Relaxed structures: PtCu2

Films of PtCu2 were cut with (001) or (100) faces. Each has the bulk's composition, and bare surfaces. Indices refer to the conventional cell of the ordered crystal (P21/m). On the cubic axes of the simpler crystal in which Cu and Pt aren't told apart, (001) is of the type {111} and (100) is of the type {211}. The in-plane lattice was held at the bulk's, and all atoms relaxed.

The (001) surface of PtCu2 (P21/m), 12.8 Å film, relaxed in r2SCAN (VASP):
12
Lattice="2.7183 0 0 0 4.4615 0 0 0 23.5737" pbc="T T F"
Pt 0.68 0.374 6.523
Cu 2.039 2.6 6.488
Cu 0.68 3.223 8.547
Cu 2.039 1.063 8.61
Cu 0.68 1.691 10.67
Pt 2.039 3.894 10.662
Pt 0.68 0.263 12.912
Cu 2.039 2.466 12.904
Cu 2.039 0.934 15.026
Cu 0.68 3.095 14.964
Cu 0.68 1.558 17.085
Pt 2.039 3.783 17.051

The (001) surface of PtCu2 (P21/m), 12.8 Å film, relaxed in PBEsol (GPAW):
12
Lattice="2.7017 0 0 0 4.4575 0 0 0 23.5737" pbc="T T F"
Pt 0.675 0.368 6.536
Cu 2.026 2.592 6.499
Cu 2.026 1.057 8.622
Cu 0.675 3.223 8.559
Cu 0.675 1.696 10.683
Pt 2.026 3.898 10.671
Pt 0.675 0.255 12.903
Cu 2.026 2.458 12.891
Cu 2.026 0.931 15.015
Cu 0.675 3.096 14.951
Pt 2.026 3.786 17.037
Cu 0.675 1.561 17.074

The (100) surface of PtCu2 (P21/m), 8.9 Å film, relaxed in r2SCAN (VASP):
12
Lattice="2.7183 0 0 0 6.4169 0 0 0 21.069" pbc="T T F"
Pt 0.68 1.451 6.795
Cu 2.039 5.843 7.483
Cu 0.68 3.821 7.731
Cu 2.039 2.008 8.87
Cu 0.68 0.065 9.465
Pt 2.039 4.361 9.939
Pt 0.68 2.198 11.13
Cu 2.039 0.077 11.604
Cu 0.68 4.551 12.199
Cu 2.039 2.738 13.338
Cu 0.68 0.716 13.586
Pt 2.039 5.108 14.274

The (100) surface of PtCu2 (P21/m), 8.9 Å film, relaxed in PBEsol (GPAW):
12
Lattice="2.7017 0 0 0 6.3947 0 0 0 21.069" pbc="T T F"
Pt 0.675 1.5 6.769
Cu 2.026 5.874 7.468
Cu 0.675 3.848 7.747
Cu 2.026 2.011 8.853
Cu 0.675 0.064 9.465
Pt 2.026 4.342 9.959
Pt 0.675 2.194 11.11
Cu 2.026 0.077 11.604
Cu 0.675 4.526 12.216
Cu 2.026 2.688 13.322
Cu 0.675 0.663 13.601
Pt 2.026 5.036 14.3
